EuCa6 (R-3)

EuCa6 was derived from BaCa6 (R-3) by replacing Ba by Eu.

Structure relaxed by PBEsol in a DFT program. Relaxed separately: the hybrid HSE06, the machine-learned potential PET-OMat-S and r2SCAN.

Computing times, on virtual CPUs of a shared AMD EPYC server
Method | k-points | One run
PBEsol | 10×10×10 | 3.3 min on 2 CPUs
r2SCAN | 10×10×10 | 3 min on 6 CPUs
HSE06 | 8×8×8 | 2.1 min on 16 CPUs
HSEsol | 8×8×8 | 1.9 min on 16 CPUs
PET-OMat-S | n/a | under 1 s on 1 CPU
One run is the wall time to compute the 7-atom cell from scratch, at fixed geometry with those k-points, plus any analysis of its bands, orbitals and charges, which differs between methods.

PBEsol: Without U the 4f levels lie too near the Fermi level. HSE06: An open 4f shell can settle in one of several states, which need not be the lowest. r2SCAN: Without U the 4f levels lie too near the Fermi level. HSE06 tends to make a metal's bands too wide and its moments too large, so a GGA is often nearer to measurement. The density of states is a broadened average over interpolated bands, and can be 20% or more from the value at the Fermi level itself. Bulk EuCa6 was computed with parallel spins. At its relaxed geometry under PBEsol, the lower of two antiparallel starts ends within 15 meV per magnetic atom, so the true order is left open.

The crystal is trigonal (R-3). Its primitive cell in extended XYZ format, in Å:
7
Lattice="0 0 3.7147 0 -9.3132 1.2382 8.0654 4.6566 1.2382" pbc="T T T"
Ca 3.45 0.663 1.24
Ca 4.616 -5.319 4.951
Ca 6.914 1.338 2.478
Ca 1.151 -5.994 3.713
Ca 5.767 -2 3.716
Ca 2.299 -2.656 2.475
Eu 0 0 0

Method | Formation energy (eV/atom) | Spin moment per atom (μB) | Volume per atom (Å³) | Density of states at E_F (states/eV per atom)
PBEsol | 0.015 | 1.07 | 39.86 | 1.39
HSE06 | 0.018 | 1.18 | 45.06 | 0.99
PET-OMat-S | 0.021 | n/a | 42.03 | n/a
r2SCAN | 0.007 | 1.15 | 43.27 | 1.15

It has no band gap in PBEsol, and the states at the Fermi level are mainly Ca d and Ca p. It has none in HSE06 or HSEsol either.

At 0 K, PET-OMat-S finds almost no stiffness against one strain.